Relaxed structures: Sc2In3GaN6

In Sc2In3GaN6, one In atom in 9 (site 1 of 3) was replaced by Mg, Ge or Hg. All runs used one cell of 36 atoms, in which the atoms and the lattice relaxed.

Sc2In3GaN6 (P3m1), relaxed in r2SCAN (VASP):
{"group": "P3m1", "cell": {"a": 3.227, "c": 15.605}, "sites": [["Ga", "1c", "2/3", "1/3", 0.1711], ["In", "1a", 0, 0, 0.0075], ["In", "1a", 0, 0, 0.4959], ["In", "1b", "1/3", "2/3", 0.8328], ["N", "1a", 0, 0, 0.2464], ["N", "1a", 0, 0, 0.7452], ["N", "1b", "1/3", "2/3", 0.0968], ["N", "1b", "1/3", "2/3", 0.5841], ["N", "1c", "2/3", "1/3", 0.4081], ["N", "1c", "2/3", "1/3", 0.9204], ["Sc", "1b", "1/3", "2/3", 0.3273], ["Sc", "1c", "2/3", "1/3", 0.6644]]}

Sc2In3GaN6 (P3m1), relaxed in PBEsol (Quantum ESPRESSO):
{"group": "P3m1", "cell": {"a": 3.211, "c": 15.491}, "sites": [["Ga", "1b", "1/3", "2/3", 0.1719], ["In", "1a", 0, 0, 0.0074], ["In", "1a", 0, 0, 0.4959], ["In", "1c", "2/3", "1/3", 0.832], ["N", "1a", 0, 0, 0.2476], ["N", "1a", 0, 0, 0.7441], ["N", "1b", "1/3", "2/3", 0.4078], ["N", "1b", "1/3", "2/3", 0.9199], ["N", "1c", "2/3", "1/3", 0.0971], ["N", "1c", "2/3", "1/3", 0.5845], ["Sc", "1b", "1/3", "2/3", 0.664], ["Sc", "1c", "2/3", "1/3", 0.3277]]}

Mg substituting for In (site 1 of 3) in Sc2In3GaN6 (P3m1), 1 in 9, relaxed in r2SCAN (VASP):
{"group": "P31m", "cell": {"a": 5.577, "c": 15.54}, "sites": [["Ga", "3c", 0, 0.3328, 0.1672], ["In", "1a", 0, 0, 0.4954], ["In", "2b", "1/3", "2/3", 0.0078], ["In", "2b", "1/3", "2/3", 0.4954], ["In", "3c", 0, 0.6672, 0.836], ["Mg", "1a", 0, 0, 0.0075], ["N", "1a", 0, 0, 0.2463], ["N", "1a", 0, 0, 0.7455], ["N", "2b", "1/3", "2/3", 0.2472], ["N", "2b", "1/3", "2/3", 0.7452], ["N", "3c", 0, 0.3319, 0.9213], ["N", "3c", 0, 0.3333, 0.408], ["N", "3c", 0, 0.6659, 0.0973], ["N", "3c", 0, 0.6667, 0.5841], ["Sc", "3c", 0, 0.3336, 0.6656], ["Sc", "3c", 0, 0.6663, 0.3253]]}

Mg substituting for In (site 1 of 3) in Sc2In3GaN6 (P3m1), 1 in 9, relaxed in PBEsol (Quantum ESPRESSO):
{"group": "P31m", "cell": {"a": 5.551, "c": 15.429}, "sites": [["Ga", "3c", 0, 0.3332, 0.1681], ["In", "1a", 0, 0, 0.4955], ["In", "2b", "1/3", "2/3", 0.0076], ["In", "2b", "1/3", "2/3", 0.4954], ["In", "3c", 0, 0.667, 0.8352], ["Mg", "1a", 0, 0, 0.0075], ["N", "1a", 0, 0, 0.2475], ["N", "1a", 0, 0, 0.7443], ["N", "2b", "1/3", "2/3", 0.2485], ["N", "2b", "1/3", "2/3", 0.7439], ["N", "3c", 0, 0.3326, 0.9206], ["N", "3c", 0, 0.3333, 0.4077], ["N", "3c", 0, 0.6651, 0.0978], ["N", "3c", 0, 0.6667, 0.5844], ["Sc", "3c", 0, 0.3336, 0.6652], ["Sc", "3c", 0, 0.6663, 0.3258]]}

Ge substituting for In (site 1 of 3) in Sc2In3GaN6 (P3m1), 1 in 9, relaxed in r2SCAN (VASP):
{"group": "P31m", "cell": {"a": 5.581, "c": 15.556}, "sites": [["Ga", "3c", 0, 0.3232, 0.1702], ["Ge", "1a", 0, 0, 0.008], ["In", "1a", 0, 0, 0.496], ["In", "2b", "1/3", "2/3", 0.0084], ["In", "2b", "1/3", "2/3", 0.4963], ["In", "3c", 0, 0.6679, 0.8347], ["N", "1a", 0, 0, 0.2465], ["N", "1a", 0, 0, 0.7456], ["N", "2b", "1/3", "2/3", 0.2434], ["N", "2b", "1/3", "2/3", 0.7467], ["N", "3c", 0, 0.3234, 0.9241], ["N", "3c", 0, 0.3337, 0.4073], ["N", "3c", 0, 0.6666, 0.5842], ["N", "3c", 0, 0.6858, 0.0919], ["Sc", "3c", 0, 0.3329, 0.6655], ["Sc", "3c", 0, 0.6657, 0.3268]]}

Ge substituting for In (site 1 of 3) in Sc2In3GaN6 (P3m1), 1 in 9, relaxed in PBEsol (Quantum ESPRESSO):
{"group": "P31m", "cell": {"a": 5.553, "c": 15.445}, "sites": [["Ga", "3c", 0, 0.3245, 0.1709], ["Ge", "1a", 0, 0, 0.0079], ["In", "1a", 0, 0, 0.4961], ["In", "2b", "1/3", "2/3", 0.0082], ["In", "2b", "1/3", "2/3", 0.4963], ["In", "3c", 0, 0.6679, 0.834], ["N", "1a", 0, 0, 0.2479], ["N", "1a", 0, 0, 0.7444], ["N", "2b", "1/3", "2/3", 0.2443], ["N", "2b", "1/3", "2/3", 0.7458], ["N", "3c", 0, 0.322, 0.924], ["N", "3c", 0, 0.3338, 0.407], ["N", "3c", 0, 0.6665, 0.5847], ["N", "3c", 0, 0.6867, 0.0918], ["Sc", "3c", 0, 0.3327, 0.6651], ["Sc", "3c", 0, 0.6661, 0.3272]]}

Hg substituting for In (site 1 of 3) in Sc2In3GaN6 (P3m1), 1 in 9, spin-polarized, relaxed in r2SCAN (VASP):
{"group": "P31m", "cell": {"a": 5.601, "c": 15.677}, "sites": [["Ga", "3c", 0, 0.3307, 0.1721], ["Hg", "1a", 0, 0, 0.0072], ["In", "1a", 0, 0, 0.4956], ["In", "2b", "1/3", "2/3", 0.0082], ["In", "2b", "1/3", "2/3", 0.4956], ["In", "3c", 0, 0.6688, 0.8312], ["N", "1a", 0, 0, 0.2454], ["N", "1a", 0, 0, 0.7453], ["N", "2b", "1/3", "2/3", 0.2498], ["N", "2b", "1/3", "2/3", 0.7429], ["N", "3c", 0, 0.3329, 0.4088], ["N", "3c", 0, 0.3477, "11/12"], ["N", "3c", 0, 0.6512, 0.101], ["N", "3c", 0, 0.6669, 0.5836], ["Sc", "3c", 0, 0.3348, 0.6633], ["Sc", "3c", 0, 0.665, 0.3279]]}

Hg substituting for In (site 1 of 3) in Sc2In3GaN6 (P3m1), 1 in 9, spin-polarized, relaxed in PBEsol (Quantum ESPRESSO) (doubtful):
{"group": "P31m", "cell": {"a": 5.572, "c": 15.56}, "sites": [["Ga", "3c", 0, 0.3304, 0.1726], ["Hg", "1a", 0, 0, 0.0072], ["In", "1a", 0, 0, 0.4957], ["In", "2b", "1/3", "2/3", 0.008], ["In", "2b", "1/3", "2/3", 0.4956], ["In", "3c", 0, 0.6688, 0.8308], ["N", "1a", 0, 0, 0.2469], ["N", "1a", 0, 0, 0.7441], ["N", "2b", "1/3", "2/3", 0.251], ["N", "2b", "1/3", "2/3", 0.7417], ["N", "3c", 0, 0.3328, 0.4085], ["N", "3c", 0, 0.3473, 0.9162], ["N", "3c", 0, 0.6517, 0.1013], ["N", "3c", 0, 0.667, 0.584], ["Sc", "3c", 0, 0.3347, 0.663], ["Sc", "3c", 0, 0.6652, 0.3282]]}
